ScCu2InO4 (P312)

This crystal was modelled from ScCu2GaO4 (P-3m1; itself made from CuGaO2 by substitution) by rearranging the Sc and Ga atoms into a pattern of space group P312, then replacing Ga by In.

VASP relaxed the cell in PBEsol, with PBE PAW potentials (O, Sc_sv, Cu, In_d), a 520 eV cutoff, Gaussian smearing of 0.02 eV. That geometry also served for the hybrid HSE06 (VASP). A copy was also relaxed with the machine-learned potential SevenNet-0.

Computing times, on virtual CPUs of a shared server
Method | k-points | One run
PBEsol (VASP) | 4×4×2 | 3.8 min on 2 CPUs
SCAN (VASP) | 4×4×2 | 7 min on 8 CPUs
HSE06 (VASP) | 3×3×1 | 5.6 min on 16 CPUs
SevenNet-0 | n/a | under 1 s on 1 CPU
One run is the wall time to compute the 24-atom cell from scratch, at fixed geometry with those k-points, plus any analysis of its bands, orbitals and charges, which differs between methods.

data_ScCu2InO4
_symmetry_space_group_name_H-M 'P312'
_symmetry_Int_Tables_number 149
_cell_length_a 5.652
_cell_length_b 5.652
_cell_length_c 11.44
_cell_angle_alpha 90
_cell_angle_beta 90
_cell_angle_gamma 120
loop_
_atom_site_label
_atom_site_fract_x
_atom_site_fract_y
_atom_site_fract_z
O1 0.3334 0.0084 0.4105
O2 0 0.3254 0.0924
Sc1 0 0 0.5
Sc2 0.6667 0.3333 0.5
In1 0.3333 0.6667 0.5
Cu1 0.3269 0.0042 0.2517
Sc3 0 0 0
In2 0.6667 0.3333 0
In3 0.3333 0.6667 0

Property | Method and value
Band gap (eV) | PBEsol gives 1.25, HSE06 gives 2.60
Formation energy (eV/atom) | PBEsol gives −1.790, SevenNet-0 gives −1.788
Volume per atom (Å³) | PBEsol gives 13.19, SevenNet-0 gives 13.68
Bulk modulus (GPa) | SevenNet-0 gives 129
Harmonic-mean electron mass (m_e) | PBEsol gives 0.618
Harmonic-mean hole mass (m_e) | PBEsol gives 2.61

In PBEsol the gap is nearly direct; the valence edge is mainly Cu d; the conduction edge is mainly Cu d and In s. Local-orbital PBE in the program CP2K disagrees on the harmonic-mean hole mass, giving 3.55 m_e.

At 0 K, SevenNet-0 finds no imaginary vibration at the zone centre.